Relaxed structures: MgScPtCu

In MgScPtCu, one Pt atom in 8 was replaced by Ni, Ga or Pd. All runs used one cell of 32 atoms, in which the atoms and the lattice relaxed.

MgScPtCu (F-43m), relaxed in r2SCAN (our DFT code):
{"group": "F-43m", "cell": {"a": 6.395}, "sites": [["Cu", "4c", 0.25, 0.25, 0.25], ["Mg", "4b", 0, 0, 0.5], ["Pt", "4d", 0.25, 0.25, 0.75], ["Sc", "4a", 0, 0, 0]]}

MgScPtCu (F-43m), relaxed in PBEsol (our DFT code):
{"group": "F-43m", "cell": {"a": 6.359}, "sites": [["Cu", "4c", 0.25, 0.25, 0.25], ["Mg", "4b", 0, 0, 0.5], ["Pt", "4d", 0.25, 0.25, 0.75], ["Sc", "4a", 0, 0, 0]]}

MgScPtCu (F-43m), relaxed in GAM (VASP):
{"group": "F-43m", "cell": {"a": 6.513}, "sites": [["Cu", "4c", 0.25, 0.25, 0.25], ["Mg", "4b", 0, 0, 0.5], ["Pt", "4d", 0.25, 0.25, 0.75], ["Sc", "4a", 0, 0, 0]]}

MgScPtCu (F-43m), relaxed in r2SCAN+rVV10 (our DFT code):
{"group": "F-43m", "cell": {"a": 6.372}, "sites": [["Cu", "4c", 0.25, 0.25, 0.25], ["Mg", "4b", 0, 0, 0.5], ["Pt", "4d", 0.25, 0.25, 0.75], ["Sc", "4a", 0, 0, 0]]}

MgScPtCu (F-43m), relaxed in HSE06 (our DFT code):
{"group": "F-43m", "cell": {"a": 6.426}, "sites": [["Cu", "4c", 0.25, 0.25, 0.25], ["Mg", "4b", 0, 0, 0.5], ["Pt", "4d", 0.25, 0.25, 0.75], ["Sc", "4a", 0, 0, 0]]}

Ni substituting for Pt in MgScPtCu (F-43m), 1 in 8, relaxed in r2SCAN (our DFT code):
{"group": "F-43m", "cell": {"a": 12.759}, "sites": [["Cu", "4a", 0, 0, 0], ["Cu", "4b", 0, 0, 0.5], ["Cu", "24g", 0.0007, 0.25, 0.75], ["Mg", "16e", 0.1248, 0.1248, 0.3752], ["Mg", "16e", 0.1263, 0.1263, 0.8737], ["Ni", "4d", 0.25, 0.25, 0.75], ["Pt", "4c", 0.25, 0.25, 0.25], ["Pt", "24f", 0, 0, 0.2502], ["Sc", "16e", 0.1249, 0.1249, 0.1249], ["Sc", "16e", 0.1269, 0.1269, 0.6269]]}

Ni substituting for Pt in MgScPtCu (F-43m), 1 in 8, relaxed in PBEsol (our DFT code):
{"group": "F-43m", "cell": {"a": 12.686}, "sites": [["Cu", "4a", 0, 0, 0], ["Cu", "4b", 0, 0, 0.5], ["Cu", "24g", 0.0001, 0.25, 0.75], ["Mg", "16e", 0.1247, 0.1247, 0.3753], ["Mg", "16e", 0.1265, 0.1265, 0.8735], ["Ni", "4d", 0.25, 0.25, 0.75], ["Pt", "4c", 0.25, 0.25, 0.25], ["Pt", "24f", 0, 0, 0.2502], ["Sc", "16e", 0.1248, 0.1248, 0.1248], ["Sc", "16e", 0.1269, 0.1269, 0.6269]]}

Ni substituting for Pt in MgScPtCu (F-43m), 1 in 8, relaxed in GAM (VASP):
{"group": "F-43m", "cell": {"a": 12.997}, "sites": [["Cu", "4a", 0, 0, 0], ["Cu", "4b", 0, 0, 0.5], ["Cu", "24g", 0.0009, 0.25, 0.25], ["Mg", "16e", 0.1248, 0.1248, 0.3752], ["Mg", "16e", 0.1268, 0.1268, 0.8732], ["Ni", "4d", 0.25, 0.25, 0.75], ["Pt", "4c", 0.25, 0.25, 0.25], ["Pt", "24f", 0, 0, 0.2502], ["Sc", "16e", 0.1247, 0.1247, 0.1247], ["Sc", "16e", 0.127, 0.127, 0.627]]}

Ni substituting for Pt in MgScPtCu (F-43m), 1 in 8, relaxed in r2SCAN+rVV10 (our DFT code):
{"group": "F-43m", "cell": {"a": 12.712}, "sites": [["Cu", "4a", 0, 0, 0], ["Cu", "4b", 0, 0, 0.5], ["Cu", "24g", 0.0005, 0.25, 0.75], ["Mg", "16e", 0.1247, 0.1247, 0.3753], ["Mg", "16e", 0.1263, 0.1263, 0.8737], ["Ni", "4d", 0.25, 0.25, 0.75], ["Pt", "4c", 0.25, 0.25, 0.25], ["Pt", "24f", 0, 0, 0.2502], ["Sc", "16e", 0.1248, 0.1248, 0.1248], ["Sc", "16e", 0.1269, 0.1269, 0.6269]]}

Ni substituting for Pt in MgScPtCu (F-43m), 1 in 8, relaxed in HSE06 (our DFT code):
{"group": "F-43m", "cell": {"a": 12.823}, "sites": [["Cu", "4a", 0, 0, 0], ["Cu", "4b", 0, 0, 0.5], ["Cu", "24g", 0.0001, 0.25, 0.25], ["Mg", "16e", 0.1248, 0.1248, 0.3752], ["Mg", "16e", 0.1263, 0.1263, 0.8737], ["Ni", "4d", 0.25, 0.25, 0.75], ["Pt", "4c", 0.25, 0.25, 0.25], ["Pt", "24f", 0, 0, 0.2502], ["Sc", "16e", 0.1248, 0.1248, 0.1248], ["Sc", "16e", 0.1266, 0.1266, 0.6266]]}

Ga substituting for Pt in MgScPtCu (F-43m), 1 in 8, relaxed in r2SCAN (our DFT code):
{"group": "F-43m", "cell": {"a": 12.805}, "sites": [["Cu", "4a", 0, 0, 0], ["Cu", "4b", 0, 0, 0.5], ["Cu", "24g", 0.002, 0.25, 0.75], ["Ga", "4d", 0.25, 0.25, 0.75], ["Mg", "16e", 0.1242, 0.1242, 0.8758], ["Mg", "16e", 0.1252, 0.1252, 0.3748], ["Pt", "4c", 0.25, 0.25, 0.25], ["Pt", "24f", 0, 0, 0.2493], ["Sc", "16e", 0.123, 0.123, 0.623], ["Sc", "16e", 0.1253, 0.1253, 0.1253]]}

Ga substituting for Pt in MgScPtCu (F-43m), 1 in 8, relaxed in PBEsol (our DFT code):
{"group": "F-43m", "cell": {"a": 12.732}, "sites": [["Cu", "4a", 0, 0, 0], ["Cu", "4b", 0, 0, 0.5], ["Cu", "24g", 0.0018, 0.25, 0.75], ["Ga", "4d", 0.25, 0.25, 0.75], ["Mg", "16e", 0.1242, 0.1242, 0.8758], ["Mg", "16e", 0.1251, 0.1251, 0.3749], ["Pt", "4c", 0.25, 0.25, 0.25], ["Pt", "24f", 0, 0, 0.2493], ["Sc", "16e", 0.1231, 0.1231, 0.6231], ["Sc", "16e", 0.1254, 0.1254, 0.1254]]}

Ga substituting for Pt in MgScPtCu (F-43m), 1 in 8, relaxed in GAM (VASP):
{"group": "F-43m", "cell": {"a": 13.034}, "sites": [["Cu", "4a", 0, 0, 0], ["Cu", "4b", 0, 0, 0.5], ["Cu", "24g", 0.0019, 0.25, 0.75], ["Ga", "4d", 0.25, 0.25, 0.75], ["Mg", "16e", 0.1249, 0.1249, 0.8751], ["Mg", "16e", 0.1251, 0.1251, 0.3749], ["Pt", "4c", 0.25, 0.25, 0.25], ["Pt", "24f", 0, 0, 0.2493], ["Sc", "16e", 0.1236, 0.1236, 0.6236], ["Sc", "16e", 0.1252, 0.1252, 0.1252]]}

Ga substituting for Pt in MgScPtCu (F-43m), 1 in 8, relaxed in r2SCAN+rVV10 (our DFT code):
{"group": "F-43m", "cell": {"a": 12.759}, "sites": [["Cu", "4a", 0, 0, 0], ["Cu", "4b", 0, 0, 0.5], ["Cu", "24g", 0.0018, 0.25, 0.75], ["Ga", "4d", 0.25, 0.25, 0.75], ["Mg", "16e", 0.1243, 0.1243, 0.8757], ["Mg", "16e", 0.1251, 0.1251, 0.3749], ["Pt", "4c", 0.25, 0.25, 0.25], ["Pt", "24f", 0, 0, 0.2493], ["Sc", "16e", 0.1231, 0.1231, 0.6231], ["Sc", "16e", 0.1253, 0.1253, 0.1253]]}

Ga substituting for Pt in MgScPtCu (F-43m), 1 in 8, relaxed in HSE06 (our DFT code):
{"group": "F-43m", "cell": {"a": 12.867}, "sites": [["Cu", "4a", 0, 0, 0], ["Cu", "4b", 0, 0, 0.5], ["Cu", "24g", 0.0024, 0.25, 0.75], ["Ga", "4d", 0.25, 0.25, 0.75], ["Mg", "16e", 0.1243, 0.1243, 0.8757], ["Mg", "16e", 0.1252, 0.1252, 0.3748], ["Pt", "4c", 0.25, 0.25, 0.25], ["Pt", "24f", 0, 0, 0.2492], ["Sc", "16e", 0.1228, 0.1228, 0.6228], ["Sc", "16e", 0.1252, 0.1252, 0.1252]]}

Pd substituting for Pt in MgScPtCu (F-43m), 1 in 8, relaxed in r2SCAN (our DFT code):
{"group": "F-43m", "cell": {"a": 12.796}, "sites": [["Cu", "4a", 0, 0, 0], ["Cu", "4b", 0, 0, 0.5], ["Cu", "24g", 0.0004, 0.25, 0.75], ["Mg", "16e", 0.1248, 0.1248, 0.8752], ["Mg", "16e", 0.1252, 0.1252, 0.3748], ["Pd", "4d", 0.25, 0.25, 0.75], ["Pt", "4c", 0.25, 0.25, 0.25], ["Pt", "24f", 0, 0, 0.2501], ["Sc", "16e", 0.1242, 0.1242, 0.6242], ["Sc", "16e", 0.125, 0.125, 0.125]]}

Pd substituting for Pt in MgScPtCu (F-43m), 1 in 8, relaxed in PBEsol (our DFT code):
{"group": "F-43m", "cell": {"a": 12.722}, "sites": [["Cu", "4a", 0, 0, 0], ["Cu", "4b", 0, 0, 0.5], ["Cu", "24g", 0.0003, 0.25, 0.75], ["Mg", "16e", 0.125, 0.125, 0.875], ["Mg", "16e", 0.1252, 0.1252, 0.3748], ["Pd", "4d", 0.25, 0.25, 0.75], ["Pt", "4c", 0.25, 0.25, 0.25], ["Pt", "24f", 0, 0, 0.2501], ["Sc", "16e", 0.1243, 0.1243, 0.6243], ["Sc", "16e", 0.125, 0.125, 0.125]]}

Pd substituting for Pt in MgScPtCu (F-43m), 1 in 8, relaxed in GAM (VASP):
{"group": "F-43m", "cell": {"a": 13.034}, "sites": [["Cu", "4a", 0, 0, 0], ["Cu", "4b", 0, 0, 0.5], ["Cu", "24g", 0, 0.25, 0.75], ["Mg", "16e", 0.1251, 0.1251, 0.8749], ["Mg", "16e", 0.1251, 0.1251, 0.3749], ["Pd", "4d", 0.25, 0.25, 0.75], ["Pt", "4c", 0.25, 0.25, 0.25], ["Pt", "24f", 0, 0, 0.2501], ["Sc", "16e", 0.1243, 0.1243, 0.6243], ["Sc", "16e", 0.125, 0.125, 0.125]]}

Pd substituting for Pt in MgScPtCu (F-43m), 1 in 8, relaxed in r2SCAN+rVV10 (our DFT code):
{"group": "F-43m", "cell": {"a": 12.749}, "sites": [["Cu", "4a", 0, 0, 0], ["Cu", "4b", 0, 0, 0.5], ["Cu", "24g", 0.0003, 0.25, 0.75], ["Mg", "16e", 0.1249, 0.1249, 0.8751], ["Mg", "16e", 0.1252, 0.1252, 0.3748], ["Pd", "4d", 0.25, 0.25, 0.75], ["Pt", "4c", 0.25, 0.25, 0.25], ["Pt", "24f", 0, 0, 0.2501], ["Sc", "16e", 0.1243, 0.1243, 0.6243], ["Sc", "16e", 0.125, 0.125, 0.125]]}

Pd substituting for Pt in MgScPtCu (F-43m), 1 in 8, relaxed in HSE06 (our DFT code):
{"group": "F-43m", "cell": {"a": 12.86}, "sites": [["Cu", "4a", 0, 0, 0], ["Cu", "4b", 0, 0, 0.5], ["Cu", "24g", 0.0001, 0.25, 0.25], ["Mg", "16e", 0.1248, 0.1248, 0.8752], ["Mg", "16e", 0.1252, 0.1252, 0.3748], ["Pd", "4d", 0.25, 0.25, 0.75], ["Pt", "4c", 0.25, 0.25, 0.25], ["Pt", "24f", 0, 0, 0.2501], ["Sc", "16e", 0.1239, 0.1239, 0.6239], ["Sc", "16e", 0.125, 0.125, 0.125]]}
